Relaxed structures: FePd2Ni

Hydrostatic pressure was applied to FePd2Ni. The atoms and the lattice relaxed at each pressure.

FePd2Ni (P2/m), spin-polarized, relaxed in vdW-DF-C09 (SIESTA):
{"group": "P2/m", "cell": {"a": 4.514, "b": 2.67, "c": 4.613, "beta": 110.3}, "sites": [["Fe", "1a", 0, 0, 0], ["Ni", "1f", 0, 0.5, 0.5], ["Pd", "1e", 0.5, 0.5, 0], ["Pd", "1g", 0.5, 0, 0.5]]}

FePd2Ni (P2/m), at 4 GPa, spin-polarized, relaxed in PBEsol (GPAW):
{"group": "P2/m", "cell": {"a": 4.476, "b": 2.659, "c": 4.589, "beta": 110.23}, "sites": [["Fe", "1a", 0, 0, 0], ["Ni", "1f", 0, 0.5, 0.5], ["Pd", "1e", 0.5, 0.5, 0], ["Pd", "1g", 0.5, 0, 0.5]]}

FePd2Ni (P2/m), at 4 GPa, spin-polarized, relaxed in vdW-DF-C09 (SIESTA):
{"group": "P2/m", "cell": {"a": 4.471, "b": 2.661, "c": 4.568, "beta": 109.86}, "sites": [["Fe", "1a", 0, 0, 0], ["Ni", "1f", 0, 0.5, 0.5], ["Pd", "1e", 0.5, 0.5, 0], ["Pd", "1g", 0.5, 0, 0.5]]}

FePd2Ni (P2/m), at 8 GPa, spin-polarized, relaxed in PBEsol (GPAW):
{"group": "P2/m", "cell": {"a": 4.451, "b": 2.643, "c": 4.562, "beta": 110.21}, "sites": [["Fe", "1a", 0, 0, 0], ["Ni", "1f", 0, 0.5, 0.5], ["Pd", "1e", 0.5, 0.5, 0], ["Pd", "1g", 0.5, 0, 0.5]]}

FePd2Ni (P2/m), at 8 GPa, spin-polarized, relaxed in vdW-DF-C09 (SIESTA):
{"group": "P2/m", "cell": {"a": 4.456, "b": 2.638, "c": 4.552, "beta": 110.01}, "sites": [["Fe", "1a", 0, 0, 0], ["Ni", "1f", 0, 0.5, 0.5], ["Pd", "1e", 0.5, 0.5, 0], ["Pd", "1g", 0.5, 0, 0.5]]}

FePd2Ni (P2/m), at 12 GPa, spin-polarized, relaxed in PBEsol (GPAW):
{"group": "P2/m", "cell": {"a": 4.429, "b": 2.629, "c": 4.538, "beta": 110.2}, "sites": [["Fe", "1a", 0, 0, 0], ["Ni", "1f", 0, 0.5, 0.5], ["Pd", "1e", 0.5, 0.5, 0], ["Pd", "1g", 0.5, 0, 0.5]]}

FePd2Ni (P2/m), at 12 GPa, spin-polarized, relaxed in vdW-DF-C09 (SIESTA):
{"group": "P2/m", "cell": {"a": 4.428, "b": 2.63, "c": 4.532, "beta": 110.21}, "sites": [["Fe", "1a", 0, 0, 0], ["Ni", "1f", 0, 0.5, 0.5], ["Pd", "1e", 0.5, 0.5, 0], ["Pd", "1g", 0.5, 0, 0.5]]}
